Relaxed structures: InSb

In InSb, one In atom in 18 was replaced by Ca or Er. All runs used one cell of 36 atoms, in which the atoms and the lattice relaxed.

InSb (P3m1), relaxed in PBEsol (our DFT code):
{"group": "P3m1", "cell": {"a": 4.6, "c": 7.575}, "sites": [["In", "1b", "1/3", "2/3", 0], ["In", "1c", "2/3", "1/3", 0.4999], ["Sb", "1b", "1/3", "2/3", 0.6264], ["Sb", "1c", "2/3", "1/3", 0.1263]]}

InSb (P3m1), relaxed in LDA (CP2K):
{"group": "P3m1", "cell": {"a": 4.558, "c": 7.515}, "sites": [["In", "1b", "1/3", "2/3", 0.9999], ["In", "1c", "2/3", "1/3", 0.4998], ["Sb", "1b", "1/3", "2/3", 0.6265], ["Sb", "1c", "2/3", "1/3", 0.1264]]}

Ca substituting for In in InSb (P3m1), 1 in 18, relaxed in PBEsol (our DFT code):
{"group": "R3m", "cell": {"a": 13.838, "c": 22.855}, "sites": [["Ca", "3a", 0, 0, 0.5556], ["In", "3a", 0, 0, 0.2218], ["In", "3a", 0, 0, 0.8878], ["In", "9b", 0.2197, 0.4395, 0.3913], ["In", "9b", 0.2211, 0.1105, 0.3858], ["In", "9b", 0.222, 0.444, 0.7219], ["In", "18c", 0.0003, 0.3347, 0.8892], ["Sb", "3a", 0, 0, 0.097], ["Sb", "3a", 0, 0, 0.4246], ["Sb", "3a", 0, 0, 0.7632], ["Sb", "9b", 0.2163, 0.4326, 0.2688], ["Sb", "9b", 0.2217, 0.4433, 0.929], ["Sb", "9b", 0.222, 0.444, 0.5971], ["Sb", "18c", 0.0002, 0.336, 0.7652]]}

Ca substituting for In in InSb (P3m1), 1 in 18, relaxed in HSE06 (our DFT code):
{"group": "R3m", "cell": {"a": 13.9, "c": 22.896}, "sites": [["Ca", "3a", 0, 0, 0.5548], ["In", "3a", 0, 0, 0.2218], ["In", "3a", 0, 0, 0.8884], ["In", "9b", 0.22, 0.44, 0.3912], ["In", "9b", 0.2214, 0.1107, 0.3856], ["In", "9b", 0.2217, 0.4434, 0.722], ["In", "18c", 0.0008, 0.3359, 0.8896], ["Sb", "3a", 0, 0, 0.0969], ["Sb", "3a", 0, 0, 0.4232], ["Sb", "3a", 0, 0, 0.7637], ["Sb", "9b", 0.2168, 0.4336, 0.2688], ["Sb", "9b", 0.2216, 0.4431, 0.9287], ["Sb", "9b", 0.2218, 0.4435, 0.5971], ["Sb", "18c", 0.0026, 0.3334, 0.0985]]}

Ca substituting for In in InSb (P3m1), 1 in 18, relaxed in LDA (CP2K):
{"group": "R3m", "cell": {"a": 13.71, "c": 22.608}, "sites": [["Ca", "3a", 0, 0, 0.2216], ["In", "3a", 0, 0, 0.5548], ["In", "3a", 0, 0, 0.8885], ["In", "9b", 0.2199, 0.4398, 0.058], ["In", "9b", 0.2213, 0.1106, 0.0524], ["In", "9b", 0.2218, 0.4437, 0.3886], ["In", "18c", 0.0004, 0.3352, 0.5561], ["Sb", "3a", 0, 0, 0.0912], ["Sb", "3a", 0, 0, 0.4301], ["Sb", "3a", 0, 0, 0.7636], ["Sb", "9b", 0.2174, 0.4347, 0.9353], ["Sb", "9b", 0.2216, 0.4432, 0.5955], ["Sb", "9b", 0.2219, 0.4438, 0.2637], ["Sb", "18c", 0, 0.3358, 0.4318]]}

Er substituting for In in InSb (P3m1), 1 in 18, spin-polarized, relaxed in PBEsol (our DFT code):
{"group": "R3m", "cell": {"a": 13.853, "c": 22.788}, "sites": [["Er", "3a", 0, 0, 0.5579], ["In", "3a", 0, 0, 0.2217], ["In", "3a", 0, 0, 0.8878], ["In", "9b", 0.2203, 0.4407, 0.3908], ["In", "9b", 0.2218, 0.1109, 0.387], ["In", "9b", 0.2221, 0.4441, 0.7217], ["In", "18c", 0.0015, 0.3343, 0.8891], ["Sb", "3a", 0, 0, 0.0969], ["Sb", "3a", 0, 0, 0.4269], ["Sb", "3a", 0, 0, 0.7629], ["Sb", "9b", 0.2166, 0.4332, 0.2674], ["Sb", "9b", 0.222, 0.444, 0.9296], ["Sb", "9b", 0.2221, 0.4442, 0.5969], ["Sb", "18c", 0.0004, 0.3353, 0.7648]]}

Er substituting for In in InSb (P3m1), 1 in 18, spin-polarized, relaxed in HSE06 (our DFT code):
{"group": "R3m", "cell": {"a": 13.9, "c": 22.836}, "sites": [["Er", "3a", 0, 0, 0.2243], ["In", "3a", 0, 0, 0.5549], ["In", "3a", 0, 0, 0.8885], ["In", "9b", 0.2208, 0.4416, 0.0573], ["In", "9b", 0.222, 0.4441, 0.7209], ["In", "9b", 0.2222, 0.1111, 0.7219], ["In", "18c", 0.0018, 0.3337, 0.5556], ["Sb", "3a", 0, 0, 0.0943], ["Sb", "3a", 0, 0, 0.4299], ["Sb", "3a", 0, 0, 0.7637], ["Sb", "9b", 0.2174, 0.4348, 0.9333], ["Sb", "9b", 0.2222, 0.4444, 0.5967], ["Sb", "9b", 0.2222, 0.1111, 0.5971], ["Sb", "18c", 0.0005, 0.3348, 0.4311]]}
